Computed properties of NbPBr (P3m1)

This crystal was modelled from NbAsBr (P3m1; itself made from NbSe2 by substitution) by replacing As by P.

The geometry is from PBE+D3(BJ) (VASP, 450 eV cutoff) under symmetry constraints.

Computing times, on virtual CPUs of a shared server
Method | k-points | One run
PBE+D3(BJ) (VASP) | 12×12×6 | 47 s on 1 CPU
r2SCAN+rVV10 (VASP) | 12×12×6 | 3.1 min on 1 CPU
One run is the wall time to compute the 3-atom cell from scratch, at fixed geometry with those k-points, plus any analysis of its bands, orbitals and charges, which differs between methods.

A machine-learned potential finds that this structure, once disturbed, distorts and gains at least 21 meV per atom. The density of states is a broadened average over interpolated bands, and can be 20% or more from the value at the Fermi level itself. The formation energy's elemental references include the Br2 molecule and orthorhombic P. The Fermi velocity is from interpolated bands, which at times puts it 10 to 20% too low.

The crystal is trigonal (P3m1). Its primitive cell in POSCAR format:
NbPBr
1.0
3.3928 0 0
-1.6964 2.9383 0
0 0 6.0168
P Br Nb
1 1 1
Direct
0.6667 0.3333 0.2684
0 0 0.7097
0.3333 0.6667 0.0219

Property | PBE+D3(BJ)
Formation energy (eV/atom) | −0.516
Volume per atom (Å³) | 19.99
Density of states at E_F (states/eV per atom) | 0.87
Mean Fermi velocity (10⁵ m/s) | 3.0

It has no band gap in PBE+D3(BJ), and the states at the Fermi level are mainly Nb d. Local-orbital rev-vdW-DF2 in the program CP2K disagrees on the density of states at E_F, giving 1.14 states/eV per atom.